Relaxed structures from a DFT study of Ir on Zn's site in ZnInGaO4 (R3m)

They can include metastable forms and reference structures, such as a clean host or a free molecule. Learned potentials proposed many of the starting structures, and made any amorphous part.

A periodic cell (Ga25In25IrO100Zn24, charge +2, atomic moments summing to 0.9 μB), relaxed in r2SCAN:
175
Lattice="-8.2766 -4.7785 8.5883 0 9.557 8.5883 -8.2766 4.7785 -8.5883" pbc="T T T"
Ir -8.278 4.893 -8.418
O -8.279 4.85 -6.333
Ga -9.95 3.782 -5.995
Ga -6.604 3.784 -5.995
Ga -8.274 6.788 -5.973
O -9.876 3.845 -4.109
O -6.678 3.845 -4.109
O -8.275 6.649 -4.093
In -13.235 1.911 -3.058
In -3.317 1.911 -3.057
In -8.277 10.503 -3.065
In -9.926 1.893 -3.02
In -6.628 1.894 -3.019
In -11.583 4.78 -3.015
In -4.969 4.78 -3.016
In -9.939 7.641 -3.011
In -6.613 7.642 -3.01
In -8.276 4.776 -2.927
O -8.277 2.846 -1.957
O -11.578 2.865 -1.985
O -4.975 2.865 -1.985
O -9.942 5.735 -1.951
O -6.61 5.735 -1.952
O -8.276 8.594 -1.979
Zn -14.794 2.974 -0.062
Zn -6.624 11.335 -0.051
Zn -8.276 2.844 0.018
Zn -11.573 2.864 -0.009
Zn -4.976 2.864 -0.01
Zn -9.937 5.72 0.024
Zn -6.614 5.72 0.023
Zn -8.276 8.546 -0.006
Zn -9.93 11.331 -0.049
O -13.257 1.899 0.541
O -3.292 1.9 0.542
O -9.94 1.894 0.555
O -6.611 1.895 0.554
O -11.603 4.768 0.555
O -8.276 4.764 0.554
O -4.948 4.768 0.555
O -9.942 7.637 0.559
O -6.61 7.637 0.559
O -8.276 10.468 0.56
O -13.278 -0.027 2.427
O -3.275 -0.028 2.421
Ga -11.585 -0.969 2.522
Ga -8.276 -0.959 2.522
Ga -4.967 -0.97 2.522
O -9.939 -0.009 2.505
O -6.613 -0.009 2.505
Ga -13.246 1.904 2.521
Ga -9.933 1.905 2.523
Ga -6.617 1.905 2.522
Ga -3.304 1.905 2.521
O -14.902 2.88 2.459
O -11.597 2.854 2.495
O -8.275 2.857 2.497
O -4.952 2.854 2.494
O -1.646 2.879 2.459
Ga -14.893 4.804 2.525
Ga -11.588 4.771 2.526
Ga -8.275 4.77 2.53
Ga -4.962 4.771 2.526
Ga -1.657 4.804 2.526
O -13.237 5.739 2.515
O -9.933 5.723 2.5
O -6.618 5.723 2.5
O -3.312 5.739 2.514
Ga -13.242 7.648 2.531
Ga -9.933 7.635 2.532
Ga -6.618 7.635 2.531
Ga -3.309 7.648 2.53
O -11.585 8.596 2.513
O -8.275 8.585 2.511
O -4.965 8.597 2.512
Ga -11.597 10.498 2.531
Ga -8.276 10.488 2.533
Ga -4.955 10.498 2.531
O -9.933 11.459 2.494
O -6.619 11.461 2.493
O -11.62 -0.944 4.464
O -8.276 -0.938 4.47
O -4.932 -0.943 4.463
O -13.266 1.889 4.459
O -9.938 1.918 4.467
O -6.614 1.917 4.466
O -3.286 1.888 4.459
O -14.898 4.756 4.472
O -11.588 4.765 4.471
O -8.277 4.773 4.475
O -4.965 4.764 4.47
O -1.655 4.755 4.472
O -13.238 7.644 4.484
O -9.931 7.637 4.478
O -6.623 7.637 4.478
O -3.315 7.645 4.483
O -11.578 10.512 4.481
O -8.277 10.513 4.476
O -4.976 10.513 4.482
In -8.278 -2.833 5.534
In -9.937 0.017 5.525
In -6.615 0.018 5.525
In -11.588 2.866 5.542
In -8.275 2.868 5.544
In -4.966 2.865 5.541
In -13.233 5.726 5.535
In -9.931 5.726 5.546
In -6.622 5.725 5.545
In -3.321 5.727 5.534
In -4.973 8.588 5.549
In -14.885 8.595 5.553
In -11.58 8.589 5.55
In -8.277 8.585 5.551
In -1.671 8.596 5.557
O -9.947 -1.894 6.587
O -6.605 -1.895 6.585
O -11.588 0.959 6.606
O -8.277 0.955 6.599
O -4.963 0.959 6.607
O -13.239 3.82 6.611
O -9.933 3.817 6.607
O -6.619 3.817 6.608
O -3.314 3.819 6.61
O -14.903 6.68 6.597
O -11.591 6.68 6.609
O -8.276 6.679 6.611
O -4.963 6.679 6.609
O -1.651 6.677 6.598
O -9.933 9.543 6.616
O -6.62 9.543 6.614
O -13.252 9.554 6.619
O -3.304 9.555 6.622
Zn -10.029 -1.806 8.527
Zn -11.598 0.986 8.576
Zn -8.275 0.995 8.561
Zn -4.952 0.986 8.576
Zn -13.234 3.809 8.582
Zn -9.928 3.826 8.572
Zn -6.625 3.826 8.571
Zn -3.319 3.807 8.581
Zn -11.569 6.664 8.571
Zn -8.277 6.681 8.575
Zn -4.985 6.663 8.57
Zn -9.927 9.54 8.583
Zn -6.627 9.541 8.582
Zn -13.195 9.561 8.567
Zn -3.36 9.559 8.572
O -8.27 -2.745 9.058
O -9.928 0.041 9.145
O -6.623 0.043 9.144
O -13.235 5.73 9.148
O -3.32 5.727 9.148
O -15.002 8.52 9.101
O -1.553 8.513 9.1
O -11.596 8.578 9.141
O -8.277 8.589 9.148
O -4.96 8.576 9.141
O -11.58 2.879 9.152
O -8.276 2.882 9.155
O -4.974 2.879 9.153
O -9.925 5.729 9.154
O -6.629 5.728 9.155
O -8.274 0.974 11.124
Ga -8.276 2.882 11.12
O -9.931 3.822 11.115
O -6.62 3.822 11.121
Ga -9.924 5.727 11.119
Ga -6.629 5.727 11.12
O -11.58 6.678 11.114
O -8.276 6.687 11.117
O -4.972 6.677 11.116
O -8.279 2.9 13.098
O -9.916 5.724 13.091
O -6.64 5.725 13.092
O -8.281 4.833 15.315

A periodic cell (Ga9In9IrO36Zn8, atomic moments summing to 0.9 μB), relaxed in r2SCAN:
63
Lattice="-4.966 -8.6013 0 4.966 -8.6013 0 -1.6553 -4.7785 8.5883" pbc="T T T"
Ir -0.199 -16.933 0.127
O 0.151 -14.98 0.524
O -1.641 -12.406 0.509
O 1.685 -12.396 0.526
O 3.294 -9.77 0.501
O -3.262 -9.629 0.524
O 0.026 -9.529 0.496
O -1.601 -6.685 0.524
O 1.69 -6.688 0.511
O 0.04 -3.874 0.53
O -0.052 -17.079 2.22
Ga -3.293 -9.549 2.44
O 1.688 -8.6 2.436
Ga 0.053 -15.154 2.523
O -1.634 -14.304 2.462
O 1.736 -14.29 2.534
Ga -1.642 -12.396 2.47
Ga 1.687 -12.395 2.494
O -3.308 -11.473 2.511
O 0.023 -11.452 2.45
O 3.354 -11.493 2.536
Ga 3.303 -9.592 2.479
Ga 0.017 -9.539 2.454
O -1.636 -8.574 2.479
Ga -1.606 -6.668 2.502
Ga 1.698 -6.687 2.489
O 0.048 -5.745 2.484
Ga 0.028 -3.847 2.505
O -1.604 -18.113 4.401
O -3.284 -15.274 4.442
O 0.022 -15.276 4.433
O -1.629 -12.406 4.427
O -3.357 -9.501 4.36
O 0.023 -9.537 4.407
O -4.965 -12.443 4.468
O 1.654 -12.387 4.451
O -1.62 -6.639 4.466
In -1.64 -8.581 5.443
In 0.011 -17.167 5.522
In -1.649 -14.31 5.521
In 1.669 -14.301 5.528
In -3.298 -11.449 5.45
In 0.013 -11.441 5.51
In 3.321 -11.429 5.496
In 1.669 -8.569 5.493
In 0.007 -5.711 5.584
O -4.926 -10.48 6.528
O -1.665 -10.478 6.53
O 1.671 -10.459 6.548
O -3.279 -7.65 6.532
O -1.64 -16.228 6.572
O 0 -13.363 6.567
O -3.297 -13.344 6.575
O 0.002 -7.643 6.561
O -1.704 -4.686 6.632
Zn -1.634 -16.23 8.548
Zn -3.315 -13.376 8.541
Zn 0.078 -13.387 8.538
Zn -1.602 -10.541 8.509
Zn 1.665 -10.487 8.519
Zn -4.792 -10.431 8.474
Zn -3.248 -7.772 8.481
Zn 0.001 -7.669 8.524

A periodic cell (Ga9In9IrO36Zn8, charge +2, atomic moments summing to 0.9 μB), relaxed in r2SCAN:
63
Lattice="-4.966 -8.6013 0 4.966 -8.6013 0 -1.6553 -4.7785 8.5883" pbc="T T T"
Zn 1.668 -14.313 0.014
Zn -1.662 -2.887 0.011
Ir -4.846 -8.661 0.178
O -0.129 -15.343 0.515
O -3.196 -9.632 0.49
O 3.305 -9.414 0.517
O -1.637 -12.437 0.558
O 1.644 -12.411 0.551
O 0.025 -9.559 0.555
O -1.676 -6.694 0.558
O 1.608 -6.665 0.551
O -0.007 -3.808 0.559
O 0.076 -17.24 2.255
O 1.618 -14.34 2.429
O 3.305 -11.424 2.434
O -1.655 -14.345 2.487
Ga -1.642 -12.432 2.531
Ga 1.656 -12.415 2.523
O -3.307 -11.474 2.485
O 0.011 -11.467 2.516
Ga 0.017 -9.558 2.526
O -1.648 -8.601 2.48
O 1.669 -8.598 2.494
Ga -1.667 -6.682 2.53
Ga 1.637 -6.68 2.52
O -0.02 -5.722 2.515
Ga -0.012 -3.815 2.536
Ga -0.019 -15.266 2.586
Ga -3.226 -9.605 2.624
Ga 3.288 -9.547 2.593
O -1.589 -18.131 4.479
O 0.011 -15.358 4.472
O -3.305 -15.292 4.458
O 1.713 -12.456 4.476
O -4.993 -12.408 4.487
O -1.666 -12.426 4.467
O -3.343 -9.538 4.504
O -0.001 -9.546 4.464
O -1.684 -6.673 4.48
In -1.653 -14.337 5.526
In 0.001 -11.468 5.506
In 1.66 -8.597 5.524
In 0.013 -5.742 5.523
In 1.653 -14.343 5.569
In -3.314 -11.47 5.565
In 3.316 -11.462 5.578
In -1.653 -8.596 5.564
In 0.006 -17.2 5.661
O -1.677 -16.232 6.609
O -3.307 -13.38 6.593
O 0.004 -13.378 6.579
O -1.656 -10.512 6.602
O 1.654 -10.507 6.578
O 0.006 -7.645 6.592
O -4.98 -10.531 6.653
O -3.296 -7.621 6.653
O -1.607 -4.804 6.733
Zn -3.199 -13.336 8.534
Zn -0.079 -13.304 8.526
Zn 1.547 -10.475 8.531
Zn 0.016 -7.771 8.534
Zn -1.665 -16.238 8.57
Zn -1.698 -10.491 8.564

A periodic cell (Ga9In9IrO36Zn8, charge +3), relaxed in HSE06:
63
Lattice="-4.966 -8.6013 0 4.966 -8.6013 0 -1.6553 -4.7785 8.5883" pbc="T T T"
Ir -0.007 -17.209 0.196
O -0.023 -15.394 0.449
O 3.38 -9.5 0.435
O -3.394 -9.516 0.458
O 1.638 -6.686 0.549
O -1.661 -12.416 0.556
O 1.626 -12.411 0.563
O -0.016 -9.567 0.558
O -1.64 -6.696 0.564
O 0.006 -3.842 0.564
O -0.006 -17.21 2.246
O -1.622 -14.351 2.423
O 1.614 -14.354 2.405
O 3.302 -11.43 2.412
O 1.685 -8.631 2.417
Ga -1.655 -12.423 2.525
Ga 1.643 -12.422 2.538
O 0 -11.474 2.542
O -3.319 -11.436 2.454
Ga -0.005 -9.567 2.525
O -1.695 -8.62 2.453
Ga -1.659 -6.69 2.54
Ga 1.656 -6.695 2.515
O -0.004 -5.737 2.535
Ga -0.007 -3.827 2.54
Ga -0.009 -15.246 2.655
Ga -3.275 -9.585 2.67
Ga 3.264 -9.582 2.662
O -3.291 -15.31 4.442
O -1.612 -18.142 4.512
O 0.003 -15.348 4.506
O 1.708 -12.461 4.486
O -5.012 -12.414 4.492
O -1.69 -12.444 4.455
O -3.373 -9.529 4.522
O -0.004 -9.526 4.455
O -1.693 -6.663 4.491
In -1.677 -14.339 5.544
In -0.014 -11.468 5.479
In 1.644 -8.588 5.547
In 0.014 -5.747 5.495
In 1.638 -14.343 5.592
In -3.324 -11.48 5.563
In 3.305 -11.46 5.592
In -1.659 -8.593 5.56
In -0.013 -17.2 5.678
O -1.686 -16.233 6.608
O -3.338 -13.39 6.588
O -0.019 -13.371 6.575
O -4.976 -10.531 6.642
O -1.661 -10.513 6.572
O 1.633 -10.51 6.574
O -3.304 -7.636 6.639
O -0.011 -7.625 6.587
O -1.658 -4.783 6.786
Zn -3.218 -13.325 8.526
Zn -0.129 -13.315 8.52
Zn -1.661 -10.516 8.543
Zn 1.525 -10.442 8.515
Zn -0.008 -7.764 8.525
Zn -1.672 -16.244 8.565
Zn -4.858 -10.453 8.584
Zn -3.313 -7.775 8.58

A periodic cell (Ga9In9IrO36Zn8, charge +2, net moment 1 μB), relaxed in HSE06:
63
Lattice="-4.966 -8.6013 0 4.966 -8.6013 0 -1.6553 -4.7785 8.5883" pbc="T T T"
Ir -0.01 -17.089 0.193
O 0.011 -15.194 0.478
O -3.437 -9.614 0.522
O 3.42 -9.625 0.515
O 1.669 -6.702 0.546
O -1.672 -12.396 0.562
O 1.656 -12.396 0.566
O -0.014 -9.567 0.553
O -1.661 -6.706 0.559
O 0.004 -3.879 0.574
O -0.003 -17.131 2.245
O 1.684 -8.634 2.422
O -1.642 -14.331 2.463
O 1.652 -14.328 2.472
Ga -1.658 -12.418 2.535
Ga 1.66 -12.417 2.544
O -3.322 -11.47 2.517
O 0.004 -11.481 2.526
O 3.32 -11.471 2.502
Ga -0.003 -9.572 2.517
O -1.688 -8.622 2.451
Ga -1.658 -6.694 2.537
Ga 1.666 -6.703 2.52
O 0.004 -5.765 2.522
Ga -0.002 -3.856 2.544
Ga 0.003 -15.198 2.623
Ga -3.295 -9.59 2.597
Ga 3.29 -9.592 2.587
O -0.002 -9.536 4.448
O -1.604 -18.127 4.466
O -3.291 -15.303 4.458
O 0.006 -15.312 4.497
O -4.995 -12.443 4.501
O -1.665 -12.439 4.48
O 1.687 -12.443 4.502
O -3.365 -9.527 4.474
O -1.675 -6.665 4.494
In -3.318 -11.478 5.542
In -0.004 -11.467 5.517
In -1.657 -8.598 5.532
In 1.652 -8.586 5.528
In 0.008 -5.745 5.539
In -0.003 -17.186 5.623
In -1.666 -14.335 5.567
In 1.655 -14.33 5.592
In 3.314 -11.446 5.559
O -1.672 -16.242 6.606
O -3.333 -13.389 6.61
O 0 -13.38 6.609
O -4.958 -10.508 6.6
O -1.665 -10.509 6.574
O 1.645 -10.488 6.567
O -3.296 -7.643 6.61
O -0.011 -7.641 6.583
O -1.659 -4.727 6.759
Zn -4.866 -10.436 8.55
Zn 1.565 -10.432 8.523
Zn -0.033 -7.745 8.531
Zn -1.664 -16.252 8.574
Zn -3.287 -13.371 8.567
Zn -0.044 -13.376 8.571
Zn -1.654 -10.555 8.553
Zn -3.281 -7.754 8.559

A periodic cell (Ga9In9IrO36Zn8, charge +1, net moment 2 μB), relaxed in HSE06:
63
Lattice="-4.966 -8.6013 0 4.966 -8.6013 0 -1.6553 -4.7785 8.5883" pbc="T T T"
Ir -0.1 -17.144 0.156
O 0.057 -15.174 0.538
O 3.238 -9.667 0.538
O 1.671 -6.699 0.547
O -1.66 -12.415 0.563
O 1.651 -12.422 0.565
O -3.249 -9.593 0.57
O -0.011 -9.56 0.563
O -1.634 -6.69 0.567
O 0.01 -3.841 0.568
O -0.044 -17.177 2.227
O -1.648 -14.333 2.492
O 1.674 -14.329 2.526
Ga -1.655 -12.42 2.524
Ga 1.657 -12.425 2.537
O -3.319 -11.48 2.539
O 0.006 -11.472 2.516
O 3.315 -11.487 2.529
Ga -3.277 -9.577 2.533
Ga -0.003 -9.56 2.524
O -1.65 -8.588 2.536
O 1.657 -8.608 2.489
Ga -1.638 -6.681 2.542
Ga 1.664 -6.694 2.525
O 0.016 -5.743 2.518
Ga 0.001 -3.842 2.542
Ga 0.01 -15.224 2.561
Ga 3.258 -9.6 2.561
O -3.366 -9.525 4.439
O -1.623 -18.138 4.462
O -3.304 -15.295 4.474
O -0.001 -15.329 4.461
O -4.995 -12.443 4.505
O -1.655 -12.429 4.472
O 1.664 -12.43 4.497
O 0.004 -9.555 4.471
O -1.654 -6.655 4.504
In -1.668 -14.337 5.537
In -3.316 -11.469 5.512
In -0.006 -11.465 5.535
In -1.658 -8.595 5.512
In 1.65 -8.589 5.537
In -0.009 -17.196 5.592
In 1.642 -14.336 5.555
In 3.304 -11.457 5.554
In 0.004 -5.737 5.574
O -1.665 -16.241 6.603
O -3.317 -13.37 6.595
O -0.015 -13.386 6.586
O -4.958 -10.512 6.587
O -1.675 -10.5 6.573
O 1.654 -10.495 6.585
O -3.306 -7.652 6.587
O -0.011 -7.644 6.595
O -1.697 -4.755 6.707
Zn -4.877 -10.473 8.547
Zn -3.301 -7.744 8.546
Zn -1.659 -16.245 8.581
Zn -3.284 -13.361 8.559
Zn -0.045 -13.375 8.554
Zn -1.638 -10.523 8.557
Zn 1.628 -10.477 8.552
Zn -0.004 -7.679 8.558

A periodic cell (Ga9In9IrO36Zn8, net moment 1 μB), relaxed in HSE06:
63
Lattice="-4.966 -8.6013 0 4.966 -8.6013 0 -1.6553 -4.7785 8.5883" pbc="T T T"
Zn 0.01 -11.494 0.026
Ir 4.643 -8.432 0.165
O 0.158 -15.145 0.573
O -1.628 -12.501 0.57
O 1.684 -12.459 0.576
O 3.25 -9.795 0.572
O -3.038 -9.735 0.641
O 0.063 -9.572 0.57
O -1.6 -6.718 0.589
O 1.643 -6.702 0.584
O 0.035 -3.887 0.589
O -0.071 -17.178 2.234
O -1.63 -14.375 2.524
Ga -1.645 -12.462 2.518
Ga 1.67 -12.451 2.544
O 0.014 -11.496 2.503
Ga -3.253 -9.609 2.48
Ga 0.022 -9.576 2.519
O 1.686 -8.631 2.521
Ga 0.041 -15.252 2.567
O 1.708 -14.347 2.585
O -3.313 -11.546 2.61
O 3.331 -11.535 2.586
Ga 3.282 -9.639 2.566
O -1.606 -8.588 2.61
Ga -1.614 -6.699 2.565
Ga 1.678 -6.721 2.55
O 0.03 -5.77 2.564
Ga 0.012 -3.882 2.565
O -3.368 -9.543 4.404
O -1.618 -18.163 4.477
O -3.305 -15.314 4.507
O 0.007 -15.348 4.478
O -5 -12.481 4.541
O -1.632 -12.459 4.48
O 1.643 -12.436 4.502
O 0.027 -9.588 4.48
O -1.639 -6.659 4.541
In -3.31 -11.49 5.479
In -1.652 -8.618 5.478
In -0.001 -17.22 5.584
In -1.662 -14.36 5.558
In 1.638 -14.348 5.563
In -0.001 -11.486 5.554
In 3.298 -11.474 5.562
In 1.658 -8.609 5.559
In -0.009 -5.747 5.651
O -1.651 -16.267 6.625
O -3.304 -13.377 6.608
O -0.021 -13.408 6.6
O -4.935 -10.53 6.578
O -1.681 -10.515 6.565
O 1.653 -10.507 6.598
O -3.296 -7.69 6.578
O -0.014 -7.68 6.608
O -1.766 -4.731 6.701
Zn -4.817 -10.502 8.531
Zn -3.261 -7.808 8.53
Zn -3.252 -13.403 8.582
Zn 0.065 -13.379 8.575
Zn 1.67 -10.599 8.574
Zn -1.626 -10.55 8.554
Zn 0.032 -7.715 8.582

A periodic cell (Ga9In9IrO36Zn8, net moment 1 μB), relaxed in HSE06:
63
Lattice="-4.966 -8.6013 0 4.966 -8.6013 0 -1.6553 -4.7785 8.5883" pbc="T T T"
Ir 4.72 -8.418 0.169
O -1.664 -12.417 0.546
O -0.009 -9.554 0.542
O 1.687 -6.712 0.541
O 0.15 -15.036 0.557
O 1.666 -12.427 0.561
O 3.218 -9.813 0.553
O -3.281 -9.605 0.567
O -1.613 -6.693 0.558
O 0.02 -3.881 0.56
O -0.097 -17.127 2.245
Ga 0.03 -15.192 2.53
O -1.652 -14.324 2.493
Ga -1.661 -12.415 2.503
Ga 1.667 -12.428 2.522
O -3.326 -11.486 2.534
O 0.006 -11.473 2.487
Ga -3.313 -9.562 2.473
Ga -0.009 -9.559 2.497
Ga 3.258 -9.627 2.515
O -1.654 -8.587 2.524
O 1.654 -8.616 2.484
Ga -1.624 -6.683 2.534
Ga 1.679 -6.706 2.522
O 0.033 -5.761 2.51
Ga 0.008 -3.863 2.534
O 1.714 -14.32 2.58
O 3.331 -11.525 2.584
O -1.637 -18.144 4.441
O -3.375 -9.522 4.391
O -3.309 -15.293 4.478
O -0.002 -15.303 4.451
O -4.98 -12.462 4.501
O -1.654 -12.423 4.459
O 1.627 -12.408 4.485
O -0.002 -9.558 4.453
O -1.635 -6.66 4.501
In -0.016 -17.19 5.538
In -1.671 -14.333 5.537
In 1.648 -14.321 5.543
In -3.321 -11.468 5.479
In -0.007 -11.464 5.54
In 3.297 -11.462 5.531
In -1.662 -8.595 5.477
In 1.647 -8.588 5.527
In -0.023 -5.722 5.619
O -4.948 -10.499 6.542
O -3.309 -7.667 6.544
O -1.659 -16.246 6.59
O -3.318 -13.366 6.592
O -0.024 -13.389 6.583
O -1.684 -10.497 6.551
O 1.651 -10.481 6.575
O -0.017 -7.651 6.587
O -1.745 -4.714 6.664
Zn -1.61 -10.553 8.542
Zn -4.825 -10.464 8.496
Zn -3.276 -7.792 8.499
Zn -3.289 -19.108 8.554
Zn -1.649 -16.252 8.577
Zn -3.331 -13.379 8.567
Zn 0.032 -13.417 8.563
Zn -0.018 -7.658 8.561

A periodic cell (Ga9In9IrO36Zn8, charge -1), relaxed in HSE06:
63
Lattice="-4.966 -8.6013 0 4.966 -8.6013 0 -1.6553 -4.7785 8.5883" pbc="T T T"
Ir 4.533 -8.352 0.175
O -1.637 -12.493 0.528
O 0.069 -9.539 0.528
O 0.234 -15.046 0.578
O 1.677 -12.438 0.557
O 3.217 -9.885 0.579
O -3.108 -9.674 0.582
O -1.599 -6.689 0.566
O 1.599 -6.658 0.581
O 0.026 -3.873 0.566
O -0.107 -17.14 2.236
Ga -3.296 -9.565 2.428
Ga 0.034 -15.212 2.504
O -1.651 -14.337 2.521
Ga -1.66 -12.434 2.473
Ga 1.661 -12.427 2.515
O -0.001 -11.467 2.467
Ga 3.259 -9.626 2.504
Ga 0.007 -9.547 2.473
O 1.66 -8.603 2.521
Ga -1.625 -6.67 2.543
Ga 1.663 -6.694 2.526
Ga -0.002 -3.859 2.543
O 1.718 -14.312 2.617
O -3.329 -11.51 2.553
O 3.322 -11.534 2.618
O -1.627 -8.564 2.554
O 0.012 -5.741 2.558
O -1.644 -18.143 4.44
O -0.009 -15.309 4.44
O -1.656 -12.417 4.445
O -0.006 -9.56 4.445
O -3.382 -9.516 4.356
O -3.329 -15.28 4.492
O -4.998 -12.457 4.523
O 1.603 -12.395 4.479
O -1.643 -6.645 4.522
In -3.327 -11.461 5.449
In -1.669 -8.591 5.449
In -0.025 -17.188 5.519
In -1.682 -14.33 5.526
In 1.622 -14.313 5.538
In -0.022 -11.455 5.536
In 3.274 -11.45 5.539
In 1.637 -8.58 5.526
In -0.044 -5.709 5.667
O -4.942 -10.488 6.531
O -1.707 -10.482 6.537
O -3.32 -7.678 6.53
O -1.663 -16.242 6.591
O -0.055 -13.38 6.566
O -3.316 -13.346 6.59
O 1.628 -10.464 6.566
O -0.032 -7.657 6.59
O -1.801 -4.695 6.658
Zn -4.796 -10.471 8.478
Zn -1.635 -10.525 8.527
Zn -3.264 -7.815 8.477
Zn -1.648 -16.252 8.585
Zn -3.265 -13.378 8.568
Zn 0.158 -13.342 8.556
Zn 1.7 -10.668 8.556
Zn 0.019 -7.686 8.569

A periodic cell (Ga9In9IrO36Zn8, charge +3), relaxed in DD-RSH-CAM:
63
Lattice="-4.966 -8.6013 0 4.966 -8.6013 0 -1.6553 -4.7785 8.5883" pbc="T T T"
Ir 0.002 -17.208 0.178
O 3.396 -9.494 0.444
O -0.02 -15.407 0.457
O -3.405 -9.509 0.462
O -1.666 -12.417 0.564
O 1.633 -12.415 0.57
O -0.017 -9.561 0.565
O -1.642 -6.694 0.574
O 1.638 -6.686 0.561
O 0.004 -3.841 0.575
O -0.009 -17.209 2.248
O -1.62 -14.354 2.429
O 1.612 -14.355 2.416
O 3.302 -11.429 2.421
O 1.686 -8.632 2.425
Ga -1.654 -12.423 2.526
Ga 1.643 -12.422 2.539
O 0 -11.475 2.532
O -3.32 -11.433 2.459
Ga -0.006 -9.568 2.525
O -1.697 -8.62 2.459
Ga -1.66 -6.69 2.542
Ga 1.655 -6.696 2.519
O -0.004 -5.738 2.533
Ga -0.008 -3.828 2.543
Ga -0.007 -15.244 2.664
Ga -3.276 -9.584 2.675
Ga 3.261 -9.585 2.671
O -3.291 -15.31 4.445
O -1.612 -18.141 4.514
O 0.002 -15.349 4.509
O 1.706 -12.46 4.487
O -5.013 -12.416 4.494
O -1.688 -12.442 4.452
O -3.374 -9.528 4.519
O -0.005 -9.528 4.451
O -1.691 -6.662 4.492
In -1.676 -14.339 5.539
In -0.014 -11.466 5.475
In 1.642 -8.59 5.542
In 0.014 -5.748 5.493
In 1.639 -14.343 5.588
In -3.323 -11.478 5.555
In 3.304 -11.461 5.59
In -1.659 -8.594 5.553
In -0.013 -17.201 5.675
O -1.685 -16.234 6.6
O -3.335 -13.388 6.575
O -0.02 -13.371 6.565
O -4.975 -10.53 6.63
O -1.662 -10.513 6.564
O 1.633 -10.509 6.566
O -3.304 -7.638 6.627
O -0.01 -7.629 6.575
O -1.664 -4.78 6.771
Zn -3.219 -13.32 8.524
Zn -0.126 -13.313 8.52
Zn 1.526 -10.445 8.518
Zn -0.012 -7.764 8.524
Zn -1.672 -16.244 8.571
Zn -4.86 -10.456 8.582
Zn -1.662 -10.515 8.55
Zn -3.311 -7.771 8.578

A periodic cell (Ga9In9IrO36Zn8, charge +2, net moment 1 μB), relaxed in DD-RSH-CAM:
63
Lattice="-4.966 -8.6013 0 4.966 -8.6013 0 -1.6553 -4.7785 8.5883" pbc="T T T"
Ir -0.013 -17.101 0.202
O 0.011 -15.207 0.485
O -3.436 -9.603 0.533
O 3.419 -9.62 0.527
O -1.673 -12.396 0.57
O 1.658 -12.399 0.574
O -0.013 -9.567 0.564
O -1.659 -6.701 0.568
O 1.668 -6.699 0.554
O 0.004 -3.873 0.583
O -0.004 -17.14 2.243
O 1.684 -8.633 2.425
O -1.639 -14.332 2.465
O 1.648 -14.33 2.475
Ga -1.658 -12.419 2.536
Ga 1.659 -12.419 2.545
O -3.321 -11.467 2.518
O 0.004 -11.481 2.525
O 3.317 -11.469 2.502
Ga -0.003 -9.572 2.52
O -1.687 -8.62 2.454
Ga -1.658 -6.691 2.539
Ga 1.666 -6.7 2.521
O 0.004 -5.761 2.522
Ga -0.002 -3.853 2.547
Ga 0.002 -15.205 2.619
Ga -3.291 -9.589 2.601
Ga 3.286 -9.593 2.592
O -0.003 -9.536 4.447
O -1.606 -18.131 4.466
O -3.291 -15.305 4.456
O 0.005 -15.315 4.49
O -4.996 -12.443 4.503
O -1.665 -12.438 4.478
O 1.689 -12.444 4.503
O -3.362 -9.527 4.472
O -1.673 -6.663 4.494
In -3.318 -11.477 5.537
In -0.004 -11.467 5.512
In -1.657 -8.597 5.529
In 1.652 -8.587 5.524
In 0.011 -5.746 5.533
In -0.004 -17.188 5.614
In -1.665 -14.337 5.557
In 1.651 -14.334 5.584
In 3.313 -11.448 5.56
O -1.669 -16.243 6.595
O -3.33 -13.39 6.598
O -0.001 -13.382 6.597
O -4.958 -10.507 6.59
O -1.664 -10.508 6.563
O 1.645 -10.488 6.557
O -3.298 -7.644 6.599
O -0.01 -7.64 6.573
O -1.662 -4.735 6.768
Zn 1.57 -10.434 8.527
Zn -0.033 -7.739 8.534
Zn -1.663 -16.253 8.577
Zn -3.279 -13.365 8.568
Zn -0.049 -13.37 8.572
Zn -1.654 -10.548 8.558
Zn -4.873 -10.44 8.553
Zn -3.282 -7.749 8.561

A periodic cell (Ga9In9IrO36Zn8, charge +1, net moment 2 μB), relaxed in DD-RSH-CAM:
63
Lattice="-4.966 -8.6013 0 4.966 -8.6013 0 -1.6553 -4.7785 8.5883" pbc="T T T"
Ir -0.093 -17.148 0.158
O 0.052 -15.179 0.548
O 3.24 -9.659 0.548
O -1.659 -12.415 0.574
O 1.654 -12.423 0.575
O -3.244 -9.596 0.586
O -0.01 -9.56 0.574
O -1.638 -6.689 0.576
O 1.67 -6.698 0.556
O 0.007 -3.839 0.576
O -0.041 -17.179 2.224
O -1.648 -14.333 2.492
O 1.67 -14.33 2.526
Ga -1.654 -12.421 2.528
Ga 1.658 -12.426 2.54
O -3.319 -11.482 2.54
O 0.007 -11.473 2.517
O 3.314 -11.484 2.529
Ga -3.271 -9.58 2.535
Ga -0.002 -9.56 2.528
O -1.648 -8.588 2.538
O 1.657 -8.608 2.49
Ga -1.64 -6.68 2.544
Ga 1.663 -6.694 2.527
O 0.015 -5.742 2.518
Ga -0.001 -3.84 2.544
Ga 0.009 -15.226 2.56
Ga 3.259 -9.597 2.56
O -3.363 -9.527 4.437
O -1.624 -18.139 4.457
O -3.302 -15.296 4.472
O -0.001 -15.329 4.457
O -4.997 -12.443 4.506
O -1.656 -12.429 4.472
O 1.667 -12.432 4.498
O 0.004 -9.554 4.471
O -1.655 -6.654 4.505
In -1.667 -14.337 5.531
In -3.316 -11.469 5.51
In -0.005 -11.465 5.527
In 3.304 -11.455 5.55
In -1.657 -8.595 5.509
In 1.65 -8.589 5.531
In -0.008 -17.197 5.581
In 1.64 -14.337 5.551
In 0.007 -5.739 5.565
O -1.663 -16.242 6.591
O -3.318 -13.372 6.585
O -0.016 -13.387 6.575
O -4.958 -10.51 6.576
O -1.674 -10.501 6.563
O 1.654 -10.494 6.574
O -3.308 -7.653 6.577
O -0.01 -7.642 6.585
O -1.698 -4.755 6.708
Zn -3.303 -7.735 8.549
Zn -1.657 -16.246 8.585
Zn -3.284 -13.362 8.563
Zn -0.048 -13.376 8.557
Zn -4.886 -10.475 8.55
Zn -1.641 -10.521 8.563
Zn 1.627 -10.474 8.555
Zn -0.002 -7.679 8.563
